Computed properties of La2InN (P63/mmc)

La2InN was derived from Y2InN (P63/mmc) by replacing Y by La.

How was it computed?
Structure relaxed by r2SCAN in our DFT code. Also run on that structure: the hybrid HSE06 (our DFT code). Relaxed separately: PBEsol (our DFT code).

Computing times, on virtual CPUs of a shared Intel Xeon server
Method | k-points | One run
r2SCAN (our DFT code) | 13×13×3 | 87 s on 1 CPU
PBEsol (our DFT code) | 13×13×3 | 64 s on 1 CPU
LAK (VASP) | 13×13×3 | not given
HSE06 (our DFT code) | 11×11×3 | 82 s on 8 CPUs
HSE03 (our DFT code) | 11×11×3 | 59 s on 8 CPUs
One run is the wall time to compute the 8-atom cell from scratch, at fixed geometry with those k-points, plus any analysis of its bands, orbitals and charges, which differs between methods.

A machine-learned potential finds that this structure, once disturbed, distorts and gains at least 15 meV per atom. HSE06 tends to make a metal's bands too wide and its moments too large, so a GGA is often nearer to measurement. The density of states is a broadened average over interpolated bands, and can be 20% or more from the value at the Fermi level itself.

What does the calculation predict?
Property | Method and value
Formation energy (eV/atom) | r2SCAN gives −0.940, PBEsol gives −0.862
Volume per atom (Å³) | r2SCAN gives 25.77, PBEsol gives 24.53
Bulk modulus (GPa) | PBEsol gives 60
Density of states at E_F (states/eV per atom) | r2SCAN gives 1.09, HSE06 gives 0.91, PBEsol gives 1.04
Shear modulus (GPa) | PBEsol gives 17
Debye temperature from elasticity (K) | PBEsol gives 183

It has no band gap in r2SCAN, and the states at the Fermi level are mainly La d and In p. It has none in HSE06 or HSE03 either.

What is known of its stability?
At 0 K, PBEsol finds no imaginary vibration at the zone centre, though the machine-learned potential PET-OMat-S finds it unstable, with imaginary vibration in a supercell of 32 atoms (down to 25i cm⁻¹).

Where are the atoms?
data_La2InN
_symmetry_space_group_name_H-M 'P63/mmc'
_symmetry_Int_Tables_number 194
_cell_length_a 3.734
_cell_length_b 3.734
_cell_length_c 17.074
_cell_angle_alpha 90
_cell_angle_beta 90
_cell_angle_gamma 120
loop_
_atom_site_label
_atom_site_fract_x
_atom_site_fract_y
_atom_site_fract_z
N1 0 0 0
La1 0.6667 0.3333 0.0843
In1 0.3333 0.6667 0.25